Crystal record: ZnAgSb (P4/nmm)

ZnAgSb was derived from MgAgSb (P4/nmm) by replacing Mg by Zn.

Structure relaxed by r2SCAN in our DFT code. Relaxed separately: the hybrid HSE06 (our DFT code), PBEsol (our DFT code) and the machine-learned potential PET-OMat-S.

Computing times, on virtual CPUs of a shared AMD EPYC server
Method | k-points | One run
r2SCAN (our DFT code) | 9×9×6 | 44 s on 1 CPU
r2SCAN (VASP) | 9×9×6 | not given
PBEsol (our DFT code) | 9×9×6 | 26 s on 1 CPU
r2SCAN-L (VASP) | 9×9×6 | not given
HSE06 (our DFT code) | 7×7×5 | 44 s on 4 CPUs
PET-OMat-S | n/a | under 1 s on 1 CPU
One run is the wall time to compute the 6-atom cell from scratch, at fixed geometry with those k-points, plus any analysis of its bands, orbitals and charges, which differs between methods.

A machine-learned potential finds that this structure, once disturbed, distorts and gains at least 24 meV per atom. HSE06 tends to make a metal's bands too wide and its moments too large, so a GGA is often nearer to measurement. The density of states is a broadened average over interpolated bands, and can be 20% or more from the value at the Fermi level itself.

Tetragonal, P4/nmm (No. 129, origin choice 1), with a = 4.379 Å, c = 6.422 Å
Zn 2c (1/2, 0, 0.276)
Ag 2a (0, 0, 0)
Sb 2c (0, 1/2, 0.304)

Property | Method and value
Formation energy (eV/atom) | r2SCAN gives 0.082, HSE06 gives 0.025, PBEsol gives 0.054, PET-OMat-S gives 0.067
Volume per atom (Å³) | r2SCAN gives 20.53, HSE06 gives 20.80, PBEsol gives 19.78, PET-OMat-S gives 20.93
Bulk modulus (GPa) | HSE06 gives 65, PBEsol gives 75
Density of states at E_F (states/eV per atom) | r2SCAN gives 0.32, HSE06 gives 0.28, PBEsol gives 0.33
Shear modulus (GPa) | PBEsol gives 9
Debye temperature from elasticity (K) | PBEsol gives 131
Highest phonon at Γ (cm⁻¹) | PBEsol gives 168, PET-OMat-S gives 143

It has no band gap in r2SCAN. It has none in HSE06 either.

At 0 K, PBEsol finds no imaginary vibration at the zone centre, though PET-OMat-S finds almost no stiffness against one strain. In r2SCAN it is unstable against its elements.